Relaxed structures: Fe6CoPd

Shear strain was applied to Fe6CoPd between [100] and [010]. The strain is the decrease of the right angle between them, in hundredths of a radian. Indices refer to the conventional cell of the ordered crystal (Amm2). Only the atoms relaxed in the strained cells.

Fe6CoPd (Amm2), +0.75% shear strain between [100] and [010], spin-polarized, relaxed in PBEsol (VASP):
{"group": "C2", "cell": {"a": 5.77, "b": 8.085, "c": 4.017, "beta": 90.43}, "sites": [["Co", "2b", 0, 0.7471, 0.5], ["Fe", "2a", 0, 0, 0], ["Fe", "2b", 0, 0.2525, 0.5], ["Fe", "4c", 0.2326, 0.0005, 0.4996], ["Fe", "4c", 0.2497, 0.7496, 0], ["Pd", "2a", 0, 0.5003, 0]]}

Fe6CoPd (Amm2), +1.5% shear strain between [100] and [010], spin-polarized, relaxed in PBEsol (VASP):
{"group": "C2", "cell": {"a": 5.771, "b": 8.085, "c": 4.017, "beta": 90.86}, "sites": [["Co", "2b", 0, 0.7471, 0.5], ["Fe", "2a", 0, 0, 0], ["Fe", "2b", 0, 0.2525, 0.5], ["Fe", "4c", 0.2326, 0.0005, 0.4992], ["Fe", "4c", 0.2496, 0.7496, 0], ["Pd", "2a", 0, 0.5003, 0]]}

Fe6CoPd (Amm2), +2.25% shear strain between [100] and [010], spin-polarized, relaxed in PBEsol (VASP):
{"group": "C2", "cell": {"a": 5.771, "b": 8.085, "c": 4.017, "beta": 91.29}, "sites": [["Co", "2b", 0, 0.7471, 0.5], ["Fe", "2a", 0, 0, 0], ["Fe", "2b", 0, 0.2525, 0.5], ["Fe", "4c", 0.2326, 0.0005, 0.4988], ["Fe", "4c", 0.2496, 0.7496, 0], ["Pd", "2a", 0, 0.5003, 0]]}
